Hf4AsN2S (P-6m2)

This crystal was built from Hf4AuN2S (P-6m2) by replacing Au by As.

r2SCAN: meta-GGA DFT, gave the structure
PBEsol: plane-wave DFT, relaxed for itself

Computing times, on virtual CPUs of a shared Intel Xeon server
Method | k-points | One run
r2SCAN | 14×14×3 | 2.5 min on 1 CPU
PBEsol | 14×14×3 | 73 s on 1 CPU
r2SCAN+SOC | 14×14×3 | 3.4 min on 2 CPUs
HISS | 11×11×3 | 83 s on 8 CPUs
One run is the wall time to compute the 8-atom cell from scratch, at fixed geometry with those k-points, plus any analysis of its bands, orbitals and charges, which differs between methods.

The formation energy's elemental references include the S8 molecule. The resistivity is only the part that phonons cause in a perfect, ordered crystal, by the Boltzmann equation with harmonic phonons and no thermal expansion. In tests, half of 74 compounds measured 1.1 to 2 times r2SCAN's value, or 1.2 to 2.1 times PBEsol's, in part from their defects. A quarter measured more, carbides often several times as much, and a few about a third less than was computed. Spin-orbit coupling is left out, and can matter with Hf: in tests with Ta, W, Re, Ir and Pt, leaving it out put the resistivity 4 to 36% low. The mean over directions is the inverse of the mean conductivity, and is near a polycrystal's value.

The crystal is hexagonal (P-6m2). Its primitive cell in JSON:
{"lattice_angstrom": [[3.377, 0.0, 0.0], [-1.6885, 2.9245, 0.0], [0.0, 0.0, 11.9691]], "species": ["N", "N", "S", "Hf", "Hf", "Hf", "Hf", "As"], "fractional": [[0.6667, 0.3333, 0.2535], [0.6667, 0.3333, 0.7465], [0.3333, 0.6667, 0.5], [0.0, 0.0, 0.3511], [0.0, 0.0, 0.6489], [0.3333, 0.6667, 0.1555], [0.3333, 0.6667, 0.8445], [0.0, 0.0, 0.0]]}

Formation energy (eV/atom): r2SCAN gives −1.534, PBEsol gives −1.530
Volume per atom (Å³): r2SCAN gives 14.78, PBEsol gives 14.44
Resistivity from phonons at 300 K (mean over directions), in μΩ cm: r2SCAN gives 37.6, PBEsol gives 28.0
Bulk modulus (GPa): PBEsol gives 197

It has no band gap in r2SCAN, and the states at the Fermi level are mainly Hf d. It has none in HISS either.

At 0 K, r2SCAN finds no imaginary vibration in a supercell of 256 atoms.